Relaxed structures: TiHfCN

In TiHfCN, every Hf atom was replaced by Cr or Nb. Each began in the structure of TiHfCN, and the atoms and the lattice relaxed within its symmetry.

TiNbCN (P4/mmm), relaxed in PBE (VASP):
{"group": "P4/mmm", "cell": {"a": 3.094, "c": 4.375}, "sites": [["C", "1b", 0, 0, 0.5], ["N", "1c", 0.5, 0.5, 0], ["Nb", "1a", 0, 0, 0], ["Ti", "1d", 0.5, 0.5, 0.5]]}

TiCrCN (P4/mmm), held on the lattice of TiHfCN, spin-polarized, relaxed in PBE (VASP):
{"group": "P4/mmm", "cell": {"a": 3.135, "c": 4.5}, "sites": [["C", "1b", 0, 0, 0.5], ["Cr", "1a", 0, 0, 0], ["N", "1c", 0.5, 0.5, 0], ["Ti", "1d", 0.5, 0.5, 0.5]]}
